Monoclinic Cu4HfZrSe6 from first principles

This crystal was built from Cu2HfSe3 (P21/m) by replacing 50% of the Hf by Zr in an ordered pattern.

Method
We optimised the atoms and lattice with plane-wave r2SCAN+D3(BJ) in VASP, keeping the symmetry. We then ran the hybrid HSE06+D3(BJ) (VASP) on the result. For comparison we relaxed it with rev-vdW-DF2 (Quantum ESPRESSO).

Computing times, on virtual CPUs of a shared AMD EPYC server
Method | k-points | One run
r2SCAN+D3(BJ) (VASP) | 4×7×3 | not given
r2SCAN+D3(BJ) (GPAW) | 4×7×3 | 19 min on 8 CPUs
rev-vdW-DF2 (Quantum ESPRESSO) | 4×7×3 | not given
mBEEF (VASP) | 4×7×3 | not given
mBJ (VASP) | 4×7×3 | not given
PBE0 (VASP) | 2×4×2 | not given
HSE06+D3(BJ) (VASP) | 2×4×2 | not given
One run is the wall time to compute the 12-atom cell from scratch, at fixed geometry with those k-points, plus any analysis of its bands, orbitals and charges, which differs between methods.

Structure
data_Cu4HfZrSe6
_symmetry_space_group_name_H-M 'Pm'
_symmetry_Int_Tables_number 6
_cell_length_a 6.963
_cell_length_b 3.756
_cell_length_c 9.954
_cell_angle_alpha 90
_cell_angle_beta 100.74
_cell_angle_gamma 90
loop_
_atom_site_label
_atom_site_fract_x
_atom_site_fract_y
_atom_site_fract_z
Cu1 0.0585 0.5 0.4228
Cu2 0.9401 0 0.575
Cu3 0.5828 0.5 0.0844
Cu4 0.4164 0 0.9187
Se1 0.5904 0.5 0.8381
Se2 0.413 0 0.1667
Se3 0.7197 0.5 0.4904
Se4 0.2764 0 0.5046
Se5 0.937 0.5 0.1749
Se6 0.0619 0 0.8248
Zr1 0.2457 0.5 0.7067
Hf1 0.758 0 0.2929

Properties
Method | Band gap (eV) | Formation energy (eV/atom) | Volume per atom (Å³)
r2SCAN+D3(BJ) | 0.51 | −0.818 | 21.32
HSE06+D3(BJ) | 1.08 | n/a | n/a
rev-vdW-DF2 | 0.28 | −0.706 | 21.43

In r2SCAN+D3(BJ) the gap is nearly direct; the valence edge is mainly Cu d and Se p. PBE0 typically makes a semiconductor's gap 0.5 eV too wide. The hybrid PBE0 in the program VASP disagrees on the band gap, giving 1.78 eV.

Stability
At 0 K, the machine-learned potential PET-OMat-S+D3(BJ) finds no imaginary vibration in a supercell of 48 atoms.